Relaxed structures: Sr3MgIn2

The outermost plane of In on both faces of a (110) film of Sr3MgIn2 was replaced by Al, Cd or Sn. The film has 18 atoms in its cell. They relaxed, at the in-plane lattice that an earlier step gave it.

A (110) film of Sr3MgIn2, about 9 Å thick, relaxed in PBEsol:
18
Lattice="12.0342 0 0 0 5.7423 0 0 0 18.7417" pbc="T T F"
Sr 0 2.871 6.467
Sr 3.853 2.871 6.472
Sr 8.181 2.871 6.472
In 1.867 0 6.57
In 10.167 0 6.57
Mg 6.017 0 6.752
Sr 0 0 9.371
Sr 3.836 0 9.371
Sr 8.198 0 9.371
In 1.942 2.871 9.371
Mg 6.017 2.871 9.371
In 10.092 2.871 9.371
Mg 6.017 0 11.99
In 1.867 0 12.172
In 10.167 0 12.172
Sr 0 2.871 12.274
Sr 3.853 2.871 12.27
Sr 8.181 2.871 12.27

A (110) film of Sr3MgIn2, about 9 Å thick, relaxed in r2SCAN:
18
Lattice="12.0342 0 0 0 5.7423 0 0 0 18.7417" pbc="T T F"
Sr 0 2.871 6.426
Sr 3.86 2.871 6.387
Sr 8.174 2.871 6.387
In 1.874 0 6.507
In 10.16 0 6.507
Mg 6.017 0 6.7
Sr 0 0 9.371
Sr 3.851 0 9.371
Sr 8.183 0 9.371
In 1.972 2.871 9.371
Mg 6.017 2.871 9.371
In 10.062 2.871 9.371
Mg 6.017 0 12.042
In 1.874 0 12.234
In 10.16 0 12.234
Sr 0 2.871 12.316
Sr 3.86 2.871 12.354
Sr 8.174 2.871 12.354

A (110) film of Sr3MgIn2, about 9 Å thick, with Al for the outermost In, relaxed in PBEsol:
18
Lattice="12.0342 0 0 0 5.7423 0 0 0 18.8067" pbc="T T F"
Sr 0 2.871 6.47
Sr 3.784 2.871 6.548
Sr 8.25 2.871 6.548
Al 1.675 0 6.661
Al 10.359 0 6.661
Mg 6.017 0 6.869
Sr 0 0 9.403
Sr 3.726 0 9.403
Sr 8.308 0 9.403
In 1.847 2.871 9.403
Mg 6.017 2.871 9.403
In 10.187 2.871 9.403
Mg 6.017 0 11.938
Al 1.675 0 12.146
Al 10.359 0 12.146
Sr 0 2.871 12.336
Sr 3.784 2.871 12.258
Sr 8.25 2.871 12.258

A (110) film of Sr3MgIn2, about 9 Å thick, with Al for the outermost In, relaxed in r2SCAN:
18
Lattice="12.0342 0 0 0 5.7423 0 0 0 18.8067" pbc="T T F"
Sr 0 2.871 6.447
Sr 3.791 2.871 6.462
Sr 8.243 2.871 6.462
Al 1.663 0 6.593
Al 10.371 0 6.593
Mg 6.017 0 6.796
Sr 0 0 9.403
Sr 3.756 0 9.403
Sr 8.279 0 9.403
In 1.894 2.871 9.403
Mg 6.017 2.871 9.403
In 10.14 2.871 9.403
Mg 6.017 0 12.01
Al 1.663 0 12.214
Al 10.371 0 12.214
Sr 3.791 2.871 12.344
Sr 8.243 2.871 12.344
Sr 0 2.871 12.359

A (110) film of Sr3MgIn2, about 9 Å thick, with Cd for the outermost In, relaxed in PBEsol:
18
Lattice="12.0342 0 0 0 5.7423 0 0 0 18.8067" pbc="T T F"
Sr 3.899 2.871 6.537
Sr 8.135 2.871 6.537
Sr 0 2.871 6.577
Cd 1.991 0 6.671
Cd 10.043 0 6.671
Mg 6.017 0 6.77
Sr 0 0 9.403
Sr 3.878 0 9.403
Sr 8.156 0 9.403
In 1.98 2.871 9.403
Mg 6.017 2.871 9.403
In 10.054 2.871 9.403
Mg 6.017 0 12.036
Cd 1.991 0 12.136
Cd 10.043 0 12.136
Sr 0 2.871 12.23
Sr 3.899 2.871 12.269
Sr 8.135 2.871 12.269

A (110) film of Sr3MgIn2, about 9 Å thick, with Cd for the outermost In, relaxed in r2SCAN:
18
Lattice="12.0342 0 0 0 5.7423 0 0 0 18.8067" pbc="T T F"
Sr 3.912 2.871 6.446
Sr 8.122 2.871 6.446
Sr 0 2.871 6.525
Cd 2.001 0 6.605
Cd 10.033 0 6.605
Mg 6.017 0 6.703
Sr 0 0 9.403
Sr 3.888 0 9.403
Sr 8.146 0 9.403
In 1.996 2.871 9.403
Mg 6.017 2.871 9.403
In 10.039 2.871 9.403
Mg 6.017 0 12.104
Cd 2.001 0 12.201
Cd 10.033 0 12.201
Sr 0 2.871 12.281
Sr 3.912 2.871 12.361
Sr 8.122 2.871 12.361

A (110) film of Sr3MgIn2, about 9 Å thick, with Sn for the outermost In, relaxed in PBEsol:
18
Lattice="12.0342 0 0 0 5.7423 0 0 0 18.8067" pbc="T T F"
Sr 0 2.871 6.476
Sr 3.849 2.871 6.507
Sr 8.185 2.871 6.507
Sn 1.991 0 6.614
Sn 10.044 0 6.614
Mg 6.017 0 6.772
Sr 0 0 9.403
Sr 3.867 0 9.403
Sr 8.167 0 9.403
In 1.994 2.871 9.403
Mg 6.017 2.871 9.403
In 10.04 2.871 9.403
Mg 6.017 0 12.035
Sn 1.991 0 12.192
Sn 10.044 0 12.192
Sr 0 2.871 12.331
Sr 3.849 2.871 12.3
Sr 8.185 2.871 12.3

A (110) film of Sr3MgIn2, about 9 Å thick, with Sn for the outermost In, relaxed in r2SCAN:
18
Lattice="12.0342 0 0 0 5.7423 0 0 0 18.8067" pbc="T T F"
Sr 0 2.871 6.41
Sr 3.865 2.871 6.438
Sr 8.169 2.871 6.438
Sn 2.049 0 6.557
Sn 9.985 0 6.557
Mg 6.017 0 6.744
Sr 0 0 9.403
Sr 3.884 0 9.403
Sr 8.15 0 9.403
In 2.024 2.871 9.403
Mg 6.017 2.871 9.403
In 10.011 2.871 9.403
Mg 6.017 0 12.063
Sn 2.049 0 12.25
Sn 9.985 0 12.25
Sr 0 2.871 12.397
Sr 3.865 2.871 12.369
Sr 8.169 2.871 12.369
